Relaxed structures: CeRu4P12

Hydrostatic pressure was applied to CeRu4P12. The atoms and the lattice relaxed at each pressure.

CeRu4P12 (Im-3), relaxed in LDA:
{"group": "Im-3", "cell": {"a": 7.969}, "sites": [["Ce", "2a", 0, 0, 0], ["P", "24g", 0, 0.3552, 0.1447], ["Ru", "8c", 0.25, 0.25, 0.25]]}

CeRu4P12 (Im-3), at 2 GPa, relaxed in LDA:
{"group": "Im-3", "cell": {"a": 7.941}, "sites": [["Ce", "2a", 0, 0, 0], ["P", "24g", 0, 0.3554, 0.1447], ["Ru", "8c", 0.25, 0.25, 0.25]]}

CeRu4P12 (Im-3), at 4 GPa, relaxed in LDA:
{"group": "Im-3", "cell": {"a": 7.915}, "sites": [["Ce", "2a", 0, 0, 0], ["P", "24g", 0, 0.3556, 0.1447], ["Ru", "8c", 0.25, 0.25, 0.25]]}

CeRu4P12 (Im-3), at 6 GPa, relaxed in LDA:
{"group": "Im-3", "cell": {"a": 7.89}, "sites": [["Ce", "2a", 0, 0, 0], ["P", "24g", 0, 0.3557, 0.1446], ["Ru", "8c", 0.25, 0.25, 0.25]]}

CeRu4P12 (Im-3), at 8 GPa, relaxed in LDA:
{"group": "Im-3", "cell": {"a": 7.866}, "sites": [["Ce", "2a", 0, 0, 0], ["P", "24g", 0, 0.3558, 0.1446], ["Ru", "8c", 0.25, 0.25, 0.25]]}
